Relaxed structures from a DFT study of interstitial Mn in ZrO2 (Pca21)

They can include metastable forms and reference structures, such as a clean host or a free molecule. Learned potentials proposed many of the starting structures, and made any amorphous part.

A periodic cell (MnO64Zr32, charge +3, atomic moments summing to 1.9 μB), relaxed in r2SCAN:
97
Lattice="10.5722 0 0 5.2861 -10.1442 0 5.2861 0 -10.1948" pbc="T T T"
Zr 16.388 -8.954 -10.166
Zr 8.075 -1.339 -10.16
Zr 13.468 -1.223 -10.18
Zr 10.734 -8.923 -10.122
Mn 13.884 -8.705 -9.971
O 12.54 -9.826 -9.12
O 14.966 -9.94 -8.963
O 11.991 -5.221 -8.906
O 17.3 -5.189 -8.906
O 14.647 -4.919 -8.918
O 9.362 -4.847 -8.905
O 12.263 -0.111 -8.872
O 20.18 -10.068 -8.848
O 13.883 -7.396 -8.609
O 6.123 -2.697 -8.532
O 16.697 -7.871 -8.397
O 8.687 -7.288 -8.447
O 11.323 -2.837 -8.411
O 13.978 -2.273 -8.366
O 8.681 -2.173 -8.38
O 11.285 -7.904 -8.261
Zr 15.727 -6.251 -7.677
Zr 10.382 -6.245 -7.632
Zr 7.787 -3.872 -7.646
Zr 13.029 -3.886 -7.61
Zr 10.464 -1.192 -7.628
Zr 18.436 -8.901 -7.539
Zr 5.084 -1.308 -7.495
Zr 13.06 -8.768 -7.277
O 14.398 -10.043 -6.36
O 6.466 -5.283 -6.374
O 14.441 -4.918 -6.367
O 6.463 -0.12 -6.436
O 9.085 -10.024 -6.275
O 11.768 -5.275 -6.345
O 9.1 -4.897 -6.348
O 11.748 -0.169 -6.347
O 14.878 -7.454 -6.112
O 9.736 -7.337 -5.875
O 7.11 -2.847 -5.904
O 9.812 -2.246 -5.866
O 17.676 -7.922 -5.812
O 12.457 -2.897 -5.833
O 4.497 -2.248 -5.767
O 12.354 -7.899 -5.615
Zr 15.955 -8.973 -5.122
Zr 8.064 -6.258 -5.077
Zr 13.356 -6.193 -5.052
Zr 5.43 -3.935 -5.081
Zr 10.683 -3.899 -5.081
Zr 8.061 -1.231 -5.1
Zr 10.625 -8.98 -5.039
Zr 13.297 -1.238 -5.038
O 6.658 -0.218 -3.859
O 14.604 -9.967 -3.825
O 11.946 -5.295 -3.795
O 6.682 -5.243 -3.817
O 9.329 -4.919 -3.811
O 14.605 -4.892 -3.819
O 11.925 -0.195 -3.83
O 9.289 -9.982 -3.745
O 5.973 -7.933 -3.324
O 8.636 -7.293 -3.291
O 13.962 -7.281 -3.334
O 5.988 -2.868 -3.287
O 11.276 -2.87 -3.307
O 8.632 -2.203 -3.32
O 11.231 -8.019 -3.191
O 3.334 -2.2 -3.236
Zr 7.69 -8.98 -2.639
Zr 13.075 -8.99 -2.61
Zr 7.763 -3.86 -2.568
Zr 13.016 -3.906 -2.568
Zr 5.109 -6.258 -2.533
Zr 10.403 -6.296 -2.549
Zr 5.128 -1.208 -2.545
Zr 10.402 -1.167 -2.537
O 11.766 -5.294 -1.252
O 6.502 -5.215 -1.284
O 3.861 -4.859 -1.276
O 9.179 -4.868 -1.298
O 1.163 -0.155 -1.254
O 6.565 -0.236 -1.282
O 9.017 -9.891 -1.187
O 14.43 -9.934 -1.239
O 12.628 -7.883 -0.831
O 7.255 -7.844 -0.784
O 12.484 -2.92 -0.788
O 9.868 -2.222 -0.778
O 4.653 -7.215 -0.708
O 7.238 -2.889 -0.725
O 4.568 -2.152 -0.726
O 9.801 -7.377 -0.637
Zr 8.046 -6.024 -0.052
Zr 13.411 -6.202 -0.001
Zr 5.447 -3.85 -0.005
Zr 10.747 -3.887 -0.021

A periodic cell (MnO64Zr32, charge +3, atomic moments summing to 3.8 μB), relaxed in r2SCAN:
97
Lattice="10.5722 0 0 5.2861 -10.1442 0 5.2861 0 -10.1948" pbc="T T T"
Zr 10.673 -8.936 -10.144
Zr 8.035 -1.367 -10.141
Mn 13.755 -8.756 -9.947
O 12.269 -10.072 -8.973
O 14.849 -9.881 -8.953
O 20.044 -10.002 -8.859
O 12.004 -5.206 -8.925
O 17.301 -5.199 -8.926
O 14.651 -4.906 -8.927
O 9.369 -4.847 -8.921
O 12.158 -0.123 -8.906
O 13.851 -7.39 -8.603
O 6.12 -2.729 -8.527
O 16.68 -7.885 -8.417
O 8.675 -7.271 -8.439
O 11.328 -2.822 -8.422
O 8.686 -2.18 -8.378
O 13.983 -2.236 -8.385
O 11.273 -7.916 -8.296
Zr 15.723 -6.26 -7.687
Zr 18.414 -8.921 -7.58
Zr 10.394 -6.245 -7.642
Zr 7.786 -3.887 -7.646
Zr 13.044 -3.864 -7.625
Zr 5.132 -1.227 -7.585
Zr 10.453 -1.18 -7.646
Zr 13.016 -8.829 -7.302
O 14.397 -10.038 -6.358
O 6.469 -5.277 -6.399
O 11.781 -5.267 -6.367
O 9.113 -4.899 -6.364
O 14.444 -4.911 -6.389
O 11.761 -0.173 -6.371
O 6.455 -0.137 -6.36
O 9.105 -9.99 -6.295
O 14.932 -7.424 -6.085
O 9.777 -7.31 -5.86
O 7.159 -2.872 -5.885
O 4.54 -2.227 -5.852
O 9.842 -2.232 -5.871
O 17.705 -7.929 -5.826
O 12.482 -2.897 -5.836
O 12.377 -7.911 -5.646
Zr 15.974 -8.97 -5.137
Zr 8.073 -6.262 -5.091
Zr 13.371 -6.198 -5.082
Zr 5.429 -3.911 -5.117
Zr 10.695 -3.9 -5.098
Zr 8.071 -1.235 -5.091
Zr 13.339 -1.23 -5.078
Zr 10.632 -8.97 -5.022
O 11.95 -0.207 -3.85
O 14.628 -9.968 -3.828
O 11.962 -5.293 -3.82
O 6.683 -5.247 -3.841
O 9.333 -4.914 -3.825
O 14.616 -4.893 -3.844
O 6.683 -0.214 -3.836
O 9.305 -9.987 -3.743
O 5.985 -7.938 -3.334
O 8.64 -7.292 -3.291
O 13.966 -7.276 -3.341
O 5.994 -2.865 -3.31
O 11.281 -2.881 -3.307
O 3.36 -2.214 -3.281
O 8.649 -2.2 -3.31
O 11.253 -8.01 -3.188
Zr 7.696 -8.987 -2.659
Zr 13.093 -8.99 -2.626
Zr 5.121 -6.251 -2.561
Zr 7.765 -3.872 -2.602
Zr 13.03 -3.913 -2.599
Zr 10.412 -6.289 -2.547
Zr 5.132 -1.221 -2.544
Zr 10.418 -1.18 -2.544
O 11.802 -5.283 -1.276
O 6.523 -5.224 -1.301
O 3.885 -4.845 -1.293
O 9.19 -4.825 -1.309
O 6.552 -0.215 -1.289
O 1.166 -0.123 -1.269
O 9.02 -9.875 -1.178
O 14.42 -9.942 -1.248
O 12.641 -7.895 -0.812
O 7.229 -7.848 -0.765
O 7.225 -2.879 -0.76
O 12.482 -2.914 -0.817
O 9.882 -2.191 -0.751
O 9.869 -7.28 -0.668
O 4.642 -7.215 -0.732
O 4.561 -2.145 -0.722
Zr 8.078 -6.01 -0.059
Zr 11.105 -8.908 -0.023
Zr 13.425 -6.181 -0.01
Zr 5.457 -3.85 -0.018
Zr 10.753 -3.891 -0.036
Zr 8.146 -1.227 0

A periodic cell (MnO64Zr32, charge +1), relaxed in r2SCAN:
97
Lattice="10.5722 0 0 5.2861 -10.1442 0 5.2861 0 -10.1948" pbc="T T T"
Zr 16.232 -8.98 -10.176
Zr 10.725 -8.934 -10.183
Mn 13.808 -8.665 -9.962
O 12.354 -9.986 -9.1
O 14.844 -9.958 -8.913
O 20.083 -10.019 -8.881
O 11.979 -5.233 -8.907
O 17.284 -5.212 -8.917
O 9.348 -4.862 -8.919
O 14.643 -4.86 -8.917
O 12.16 -0.159 -8.89
O 13.929 -7.29 -8.476
O 6.069 -2.765 -8.477
O 16.652 -7.902 -8.388
O 8.661 -7.268 -8.416
O 11.302 -2.854 -8.398
O 8.665 -2.184 -8.395
O 13.941 -2.222 -8.362
O 11.272 -7.904 -8.339
Zr 10.397 -6.24 -7.65
Zr 15.71 -6.247 -7.678
Zr 7.779 -3.872 -7.658
Zr 18.398 -8.929 -7.604
Zr 13.037 -3.884 -7.634
Zr 5.085 -1.264 -7.558
Zr 10.449 -1.185 -7.636
Zr 13.059 -8.883 -7.489
O 6.488 -5.264 -6.377
O 11.78 -5.26 -6.36
O 9.121 -4.88 -6.363
O 14.435 -4.89 -6.373
O 6.473 -0.159 -6.426
O 11.774 -0.176 -6.363
O 9.113 -9.987 -6.323
O 14.419 -9.994 -6.347
O 9.814 -7.282 -5.852
O 15.068 -7.319 -5.941
O 7.164 -2.858 -5.877
O 7.188 -7.944 -5.827
O 12.481 -2.885 -5.831
O 4.534 -2.222 -5.81
O 9.838 -2.218 -5.848
O 12.439 -7.921 -5.728
Zr 10.684 -8.96 -5.082
Zr 15.993 -8.956 -5.124
Zr 8.079 -6.257 -5.099
Zr 13.372 -6.229 -5.087
Zr 5.444 -3.918 -5.093
Zr 10.71 -3.897 -5.096
Zr 8.077 -1.207 -5.105
Zr 13.333 -1.205 -5.074
O 6.691 -0.194 -3.859
O 9.333 -9.974 -3.799
O 14.626 -9.96 -3.821
O 11.972 -5.282 -3.812
O 6.703 -5.246 -3.823
O 9.346 -4.905 -3.818
O 14.635 -4.895 -3.823
O 11.965 -0.193 -3.834
O 5.979 -7.937 -3.342
O 8.644 -7.283 -3.309
O 13.942 -7.269 -3.307
O 5.998 -2.862 -3.299
O 11.275 -2.877 -3.301
O 3.344 -2.203 -3.269
O 8.633 -2.195 -3.304
O 11.257 -7.988 -3.244
Zr 7.725 -8.97 -2.6
Zr 13.066 -8.971 -2.59
Zr 10.39 -6.288 -2.551
Zr 7.765 -3.871 -2.557
Zr 13.033 -3.904 -2.574
Zr 5.129 -1.19 -2.563
Zr 10.41 -1.175 -2.559
Zr 5.125 -6.265 -2.541
O 14.44 -9.932 -1.257
O 11.764 -5.285 -1.266
O 6.481 -5.202 -1.286
O 3.842 -4.874 -1.28
O 9.162 -4.885 -1.293
O 1.183 -0.166 -1.293
O 6.561 -0.238 -1.295
O 9.085 -9.94 -1.235
O 7.141 -7.819 -0.884
O 12.562 -7.908 -0.805
O 12.489 -2.902 -0.784
O 4.592 -2.188 -0.757
O 9.868 -2.203 -0.766
O 9.774 -7.362 -0.685
O 4.592 -7.229 -0.725
O 7.245 -2.89 -0.719
Zr 13.38 -6.232 -0.014
Zr 8.054 -6.143 -0.019
Zr 5.442 -3.87 -0.006
Zr 10.735 -3.889 -0.031
Zr 2.82 -1.272 -0.013
Zr 8.145 -1.203 -0.007

A periodic cell (MnO64Zr32, charge +1, atomic moments summing to 1.9 μB), relaxed in r2SCAN:
97
Lattice="10.5722 0 0 5.2861 -10.1442 0 5.2861 0 -10.1948" pbc="T T T"
Zr 10.707 -8.946 -10.18
Zr 16.226 -8.946 -10.172
Zr 8.073 -1.248 -10.172
Mn 13.8 -8.64 -9.98
O 14.688 -9.972 -8.906
O 19.946 -9.957 -8.904
O 17.285 -5.256 -8.931
O 11.991 -5.231 -8.923
O 9.362 -4.876 -8.927
O 14.635 -4.873 -8.93
O 6.703 -0.234 -8.889
O 12.064 -0.183 -8.893
O 13.876 -7.332 -8.518
O 11.256 -7.968 -8.361
O 16.616 -7.939 -8.364
O 8.644 -7.259 -8.399
O 6.013 -2.891 -8.38
O 11.294 -2.861 -8.385
O 8.658 -2.212 -8.384
O 13.942 -2.199 -8.375
Zr 10.409 -6.261 -7.656
Zr 15.7 -6.253 -7.68
Zr 7.772 -3.902 -7.652
Zr 13.006 -9 -7.55
Zr 18.386 -8.95 -7.614
Zr 13.048 -3.868 -7.638
Zr 5.127 -1.2 -7.649
Zr 10.43 -1.191 -7.632
O 6.489 -5.282 -6.392
O 11.784 -5.26 -6.376
O 9.14 -4.897 -6.377
O 14.433 -4.901 -6.392
O 11.786 -0.188 -6.368
O 9.146 -9.977 -6.344
O 14.426 -9.996 -6.347
O 6.481 -0.196 -6.339
O 15.103 -7.303 -5.928
O 7.216 -7.966 -5.804
O 12.465 -7.936 -5.795
O 9.839 -7.28 -5.849
O 7.222 -2.901 -5.827
O 12.504 -2.89 -5.825
O 4.568 -2.211 -5.83
O 9.86 -2.21 -5.837
Zr 10.715 -8.955 -5.076
Zr 16 -8.962 -5.132
Zr 8.09 -6.257 -5.11
Zr 13.375 -6.248 -5.112
Zr 5.443 -3.9 -5.124
Zr 10.723 -3.899 -5.104
Zr 8.086 -1.208 -5.084
Zr 13.377 -1.207 -5.097
O 9.345 -9.96 -3.79
O 14.65 -9.957 -3.817
O 11.994 -5.266 -3.829
O 6.706 -5.248 -3.835
O 9.348 -4.89 -3.833
O 14.641 -4.883 -3.838
O 6.713 -0.183 -3.821
O 11.983 -0.198 -3.839
O 11.288 -7.957 -3.266
O 5.992 -7.937 -3.333
O 8.658 -7.264 -3.303
O 13.952 -7.263 -3.317
O 11.281 -2.877 -3.287
O 6 -2.849 -3.304
O 3.356 -2.188 -3.271
O 8.651 -2.175 -3.27
Zr 7.731 -8.95 -2.652
Zr 13.082 -8.963 -2.585
Zr 10.419 -6.262 -2.558
Zr 5.13 -6.249 -2.561
Zr 7.761 -3.861 -2.591
Zr 13.047 -3.894 -2.58
Zr 5.137 -1.19 -2.554
Zr 10.43 -1.171 -2.544
O 14.44 -9.939 -1.266
O 11.798 -5.255 -1.28
O 6.501 -5.196 -1.298
O 3.87 -4.858 -1.287
O 9.183 -4.803 -1.311
O 6.543 -0.21 -1.285
O 1.216 -0.127 -1.273
O 9.079 -9.87 -1.21
O 7.169 -7.803 -0.85
O 12.561 -7.907 -0.79
O 1.925 -2.883 -0.762
O 4.595 -7.239 -0.74
O 9.844 -7.236 -0.716
O 7.233 -2.879 -0.731
O 4.581 -2.154 -0.739
O 9.895 -2.159 -0.711
Zr 8.088 -6.055 -0.057
Zr 13.399 -6.222 -0.018
Zr 5.438 -3.854 -0.008
Zr 10.753 -3.876 -0.015
Zr 8.118 -1.191 -0.009

A periodic cell (MnO64Zr32, charge +1, atomic moments summing to 3.8 μB), relaxed in r2SCAN:
97
Lattice="10.5722 0 0 5.2861 -10.1442 0 5.2861 0 -10.1948" pbc="T T T"
Zr 10.703 -8.943 -10.192
Zr 8.099 -1.236 -10.181
Mn 13.757 -8.573 -10.016
O 14.687 -9.974 -8.926
O 19.947 -9.954 -8.914
O 17.278 -5.253 -8.928
O 11.98 -5.23 -8.915
O 9.351 -4.874 -8.927
O 14.631 -4.856 -8.928
O 6.724 -0.198 -8.884
O 12.059 -0.186 -8.919
O 11.261 -7.956 -8.36
O 16.609 -7.947 -8.389
O 8.642 -7.255 -8.39
O 13.884 -7.275 -8.386
O 6.012 -2.88 -8.384
O 11.291 -2.863 -8.378
O 8.653 -2.214 -8.383
O 13.938 -2.188 -8.366
Zr 15.69 -6.267 -7.679
Zr 10.402 -6.246 -7.654
Zr 7.764 -3.901 -7.652
Zr 5.128 -1.194 -7.653
Zr 18.375 -8.951 -7.63
Zr 13.048 -3.867 -7.638
Zr 10.418 -1.192 -7.642
Zr 12.979 -8.966 -7.494
O 9.141 -9.973 -6.362
O 14.41 -9.993 -6.357
O 6.491 -5.28 -6.383
O 11.789 -5.264 -6.369
O 9.141 -4.892 -6.376
O 14.437 -4.887 -6.383
O 11.782 -0.19 -6.384
O 6.468 -0.183 -6.334
O 15.114 -7.293 -5.892
O 7.219 -7.97 -5.814
O 12.466 -7.944 -5.762
O 9.844 -7.272 -5.845
O 7.217 -2.896 -5.827
O 12.5 -2.896 -5.822
O 4.572 -2.207 -5.834
O 9.859 -2.204 -5.83
Zr 16 -8.965 -5.141
Zr 10.694 -8.949 -5.067
Zr 8.083 -6.257 -5.111
Zr 13.387 -6.234 -5.104
Zr 5.445 -3.902 -5.117
Zr 10.722 -3.9 -5.102
Zr 8.084 -1.213 -5.082
Zr 13.38 -1.21 -5.118
O 9.327 -9.968 -3.826
O 14.647 -9.96 -3.827
O 6.709 -5.259 -3.828
O 11.991 -5.272 -3.822
O 9.348 -4.896 -3.832
O 14.644 -4.892 -3.83
O 6.703 -0.185 -3.826
O 11.975 -0.215 -3.849
O 5.991 -7.95 -3.349
O 8.661 -7.277 -3.302
O 13.949 -7.262 -3.305
O 6.004 -2.864 -3.295
O 11.28 -2.888 -3.277
O 3.361 -2.197 -3.286
O 8.653 -2.174 -3.265
O 11.276 -7.97 -3.242
Zr 7.728 -8.972 -2.671
Zr 13.09 -8.969 -2.596
Zr 5.139 -6.263 -2.553
Zr 10.413 -6.261 -2.553
Zr 7.758 -3.864 -2.586
Zr 13.052 -3.894 -2.574
Zr 5.128 -1.177 -2.563
Zr 10.433 -1.177 -2.549
O 9.161 -9.923 -1.29
O 14.463 -9.936 -1.278
O 11.799 -5.266 -1.276
O 6.495 -5.189 -1.295
O 3.869 -4.862 -1.284
O 9.189 -4.809 -1.312
O 6.582 -0.234 -1.3
O 1.246 -0.133 -1.27
O 7.107 -7.784 -0.897
O 12.565 -7.927 -0.783
O 1.94 -2.886 -0.753
O 4.575 -7.237 -0.732
O 9.845 -7.245 -0.677
O 7.248 -2.893 -0.715
O 4.594 -2.16 -0.736
O 9.908 -2.156 -0.71
Zr 10.962 -8.98 -0.018
Zr 13.393 -6.222 -0.013
Zr 8.082 -6.041 -0.043
Zr 5.439 -3.855 -0.006
Zr 10.76 -3.877 -0.016
Zr 8.133 -1.2 -0.017

A periodic cell (MnO64Zr32, charge -1), relaxed in r2SCAN:
97
Lattice="10.5722 0 0 5.2861 -10.1442 0 5.2861 0 -10.1948" pbc="T T T"
Zr 16.198 -8.962 -10.17
Zr 16.047 -3.872 -10.193
Zr 10.708 -3.831 -10.188
Zr 8.055 -1.103 -10.156
Zr 10.906 -8.965 -10.125
Mn 13.821 -8.567 -10.055
O 14.658 -9.942 -8.924
O 19.913 -9.936 -8.913
O 17.278 -5.283 -8.917
O 11.96 -5.244 -8.893
O 9.344 -4.862 -8.91
O 14.618 -4.86 -8.91
O 12.033 -0.216 -8.891
O 6.561 -0.417 -8.806
O 13.93 -7.307 -8.478
O 16.615 -7.953 -8.351
O 8.632 -7.239 -8.354
O 13.911 -2.2 -8.364
O 11.242 -7.962 -8.309
O 5.958 -2.966 -8.31
O 11.274 -2.878 -8.348
O 8.641 -2.199 -8.348
Zr 12.976 -9.028 -7.665
Zr 15.692 -6.253 -7.672
Zr 18.384 -8.967 -7.639
Zr 10.392 -6.24 -7.636
Zr 7.753 -3.89 -7.645
Zr 13.04 -3.881 -7.63
Zr 5.071 -1.221 -7.623
Zr 10.407 -1.184 -7.641
O 14.43 -9.983 -6.379
O 6.493 -5.287 -6.361
O 11.781 -5.26 -6.35
O 9.14 -4.887 -6.36
O 14.425 -4.903 -6.368
O 11.795 -0.198 -6.377
O 9.145 -9.979 -6.348
O 6.48 -0.208 -6.32
O 15.13 -7.282 -5.892
O 7.236 -7.974 -5.812
O 12.494 -7.938 -5.803
O 9.855 -7.268 -5.826
O 7.226 -2.905 -5.796
O 12.508 -2.893 -5.81
O 4.562 -2.227 -5.782
O 9.87 -2.196 -5.814
Zr 16.01 -8.964 -5.152
Zr 10.748 -8.95 -5.082
Zr 8.09 -6.263 -5.1
Zr 13.382 -6.266 -5.085
Zr 5.449 -3.914 -5.085
Zr 10.73 -3.892 -5.085
Zr 8.082 -1.187 -5.101
Zr 13.378 -1.202 -5.088
O 9.365 -9.972 -3.823
O 14.65 -9.957 -3.841
O 6.733 -5.252 -3.801
O 12.011 -5.256 -3.807
O 9.36 -4.89 -3.818
O 14.666 -4.9 -3.8
O 6.724 -0.181 -3.808
O 11.982 -0.2 -3.847
O 5.987 -7.939 -3.371
O 11.305 -7.953 -3.266
O 8.679 -7.277 -3.316
O 13.954 -7.266 -3.282
O 5.995 -2.854 -3.271
O 11.276 -2.882 -3.274
O 3.349 -2.188 -3.26
O 8.639 -2.175 -3.268
Zr 7.743 -8.956 -2.628
Zr 13.102 -8.975 -2.564
Zr 10.42 -1.167 -2.554
Zr 5.153 -6.282 -2.51
Zr 10.416 -6.261 -2.546
Zr 7.764 -3.857 -2.547
Zr 13.046 -3.879 -2.527
Zr 5.126 -1.175 -2.538
O 14.476 -9.954 -1.29
O 9.153 -9.868 -1.274
O 11.799 -5.266 -1.261
O 6.473 -5.158 -1.273
O 3.859 -4.866 -1.259
O 9.178 -4.829 -1.291
O 1.238 -0.181 -1.315
O 6.575 -0.224 -1.285
O 7.146 -7.744 -0.985
O 12.569 -7.923 -0.776
O 9.858 -7.252 -0.726
O 4.608 -7.247 -0.693
O 1.908 -2.866 -0.731
O 7.229 -2.866 -0.698
O 9.879 -2.177 -0.714
O 4.566 -2.141 -0.723
Zr 13.413 -6.25 -0.002
Zr 8.065 -6.113 -0.012
Zr 8.138 -1.159 -0.016

A periodic cell (MnO64Zr32, charge -1, atomic moments summing to 2 μB), relaxed in r2SCAN:
97
Lattice="10.5722 0 0 5.2861 -10.1442 0 5.2861 0 -10.1948" pbc="T T T"
Zr 16.172 -8.981 -10.191
Zr 10.711 -3.839 -10.186
Zr 8.077 -1.133 -10.167
Zr 10.861 -8.959 -10.122
Mn 13.694 -8.553 -10.086
O 14.628 -9.95 -8.923
O 19.899 -9.94 -8.912
O 17.271 -5.282 -8.92
O 11.962 -5.246 -8.892
O 9.341 -4.869 -8.912
O 14.619 -4.84 -8.912
O 12.011 -0.221 -8.902
O 6.578 -0.413 -8.812
O 16.594 -7.965 -8.361
O 13.92 -7.25 -8.399
O 8.623 -7.239 -8.351
O 8.642 -2.208 -8.354
O 13.908 -2.194 -8.356
O 11.228 -7.976 -8.293
O 5.96 -2.965 -8.308
O 11.272 -2.884 -8.343
Zr 18.368 -8.97 -7.65
Zr 15.68 -6.266 -7.67
Zr 12.98 -9.02 -7.637
Zr 10.392 -6.241 -7.635
Zr 7.75 -3.897 -7.647
Zr 13.04 -3.881 -7.626
Zr 5.08 -1.215 -7.63
Zr 10.401 -1.186 -7.644
O 9.146 -9.975 -6.36
O 14.433 -9.983 -6.373
O 6.498 -5.287 -6.36
O 9.142 -4.887 -6.363
O 14.431 -4.893 -6.36
O 11.797 -0.203 -6.38
O 11.784 -5.26 -6.349
O 6.483 -0.206 -6.319
O 15.142 -7.275 -5.865
O 7.239 -7.976 -5.819
O 12.498 -7.94 -5.789
O 9.858 -7.262 -5.822
O 7.231 -2.905 -5.796
O 12.511 -2.894 -5.804
O 4.57 -2.22 -5.783
O 9.873 -2.196 -5.811
Zr 16.014 -8.968 -5.151
Zr 10.746 -8.946 -5.088
Zr 8.089 -6.262 -5.106
Zr 13.39 -6.264 -5.085
Zr 5.453 -3.916 -5.087
Zr 10.733 -3.891 -5.083
Zr 8.089 -1.189 -5.098
Zr 13.385 -1.199 -5.096
O 9.363 -9.969 -3.841
O 14.654 -9.956 -3.837
O 6.737 -5.259 -3.802
O 12.016 -5.255 -3.808
O 9.36 -4.887 -3.822
O 14.673 -4.904 -3.796
O 6.725 -0.183 -3.811
O 11.985 -0.206 -3.846
O 5.994 -7.942 -3.377
O 11.302 -7.956 -3.262
O 8.68 -7.274 -3.317
O 13.955 -7.265 -3.274
O 6.005 -2.868 -3.273
O 11.281 -2.884 -3.264
O 3.357 -2.189 -3.264
O 8.649 -2.171 -3.263
Zr 7.754 -8.951 -2.647
Zr 13.1 -8.973 -2.561
Zr 7.766 -3.855 -2.556
Zr 5.136 -1.169 -2.552
Zr 5.159 -6.289 -2.504
Zr 10.422 -6.258 -2.55
Zr 13.059 -3.883 -2.533
Zr 10.431 -1.163 -2.546
O 14.48 -9.954 -1.291
O 9.209 -9.921 -1.312
O 11.806 -5.264 -1.265
O 6.486 -5.161 -1.272
O 3.865 -4.868 -1.26
O 9.193 -4.81 -1.297
O 1.267 -0.171 -1.301
O 6.582 -0.228 -1.29
O 7.09 -7.732 -0.993
O 12.55 -7.931 -0.768
O 4.582 -7.246 -0.692
O 9.85 -7.236 -0.734
O 1.923 -2.874 -0.726
O 7.239 -2.873 -0.694
O 4.577 -2.159 -0.725
O 9.892 -2.163 -0.701
Zr 13.402 -6.25 -0.004
Zr 8.091 -6.069 -0.007
Zr 10.768 -3.867 0
Zr 8.133 -1.163 -0.014

A periodic cell (MnO64Zr32, charge -3), relaxed in r2SCAN:
97
Lattice="10.5722 0 0 5.2861 -10.1442 0 5.2861 0 -10.1948" pbc="T T T"
Zr 16.128 -8.972 -10.184
Zr 13.313 -6.129 -10.169
Zr 10.683 -3.836 -10.176
Zr 8.044 -1.103 -10.178
Zr 10.982 -8.915 -10.077
Mn 13.672 -8.496 -10.058
O 14.598 -9.93 -8.935
O 19.895 -9.949 -8.93
O 11.916 -5.264 -8.851
O 17.254 -5.288 -8.916
O 9.306 -4.859 -8.907
O 14.587 -4.844 -8.903
O 11.982 -0.23 -8.902
O 6.573 -0.415 -8.793
O 16.574 -7.975 -8.351
O 13.925 -7.274 -8.381
O 8.601 -7.232 -8.344
O 5.935 -2.967 -8.307
O 11.251 -2.89 -8.327
O 8.626 -2.204 -8.34
O 13.884 -2.19 -8.343
O 11.168 -8.012 -8.15
Zr 18.355 -8.976 -7.67
Zr 15.67 -6.258 -7.666
Zr 12.962 -9.009 -7.639
Zr 10.352 -6.23 -7.609
Zr 7.724 -3.895 -7.644
Zr 13.023 -3.886 -7.616
Zr 5.062 -1.205 -7.634
Zr 10.378 -1.184 -7.645
O 9.135 -9.967 -6.363
O 14.43 -9.988 -6.388
O 9.124 -4.88 -6.353
O 11.795 -0.213 -6.38
O 6.484 -5.285 -6.343
O 11.776 -5.273 -6.326
O 14.417 -4.888 -6.349
O 6.477 -0.222 -6.307
O 7.225 -7.973 -5.852
O 15.115 -7.282 -5.864
O 9.846 -7.243 -5.782
O 7.212 -2.903 -5.795
O 12.499 -2.902 -5.787
O 4.555 -2.224 -5.785
O 9.863 -2.197 -5.804
O 12.504 -7.962 -5.733
Zr 16.016 -8.958 -5.152
Zr 10.731 -8.948 -5.085
Zr 8.068 -6.278 -5.079
Zr 13.38 -6.263 -5.066
Zr 5.441 -3.912 -5.072
Zr 10.719 -3.895 -5.064
Zr 8.078 -1.187 -5.101
Zr 13.368 -1.191 -5.098
O 9.358 -9.996 -3.853
O 14.625 -9.948 -3.855
O 6.735 -5.255 -3.783
O 11.999 -5.266 -3.795
O 9.343 -4.894 -3.819
O 14.665 -4.915 -3.792
O 6.709 -0.193 -3.806
O 11.953 -0.249 -3.836
O 5.964 -7.933 -3.41
O 8.663 -7.286 -3.312
O 5.981 -2.878 -3.258
O 3.337 -2.202 -3.267
O 8.617 -2.177 -3.27
O 11.271 -7.977 -3.237
O 13.928 -7.256 -3.242
O 11.251 -2.903 -3.25
Zr 7.724 -8.984 -2.596
Zr 13.079 -8.979 -2.561
Zr 5.12 -1.165 -2.551
Zr 5.156 -6.301 -2.487
Zr 10.381 -6.273 -2.541
Zr 7.756 -3.862 -2.526
Zr 13.027 -3.879 -2.517
Zr 10.399 -1.146 -2.547
O 14.433 -9.978 -1.318
O 9.215 -9.919 -1.294
O 11.784 -5.286 -1.258
O 6.443 -5.145 -1.251
O 3.84 -4.869 -1.252
O 9.165 -4.836 -1.294
O 1.228 -0.256 -1.278
O 6.558 -0.228 -1.28
O 7.096 -7.715 -1.078
O 12.538 -7.945 -0.75
O 4.584 -7.242 -0.673
O 9.837 -7.242 -0.713
O 1.898 -2.897 -0.709
O 7.21 -2.867 -0.677
O 4.548 -2.166 -0.725
O 9.852 -2.196 -0.707
Zr 13.39 -6.259 -0.006
Zr 10.736 -3.888 -0.001
Zr 8.129 -1.152 -0.019
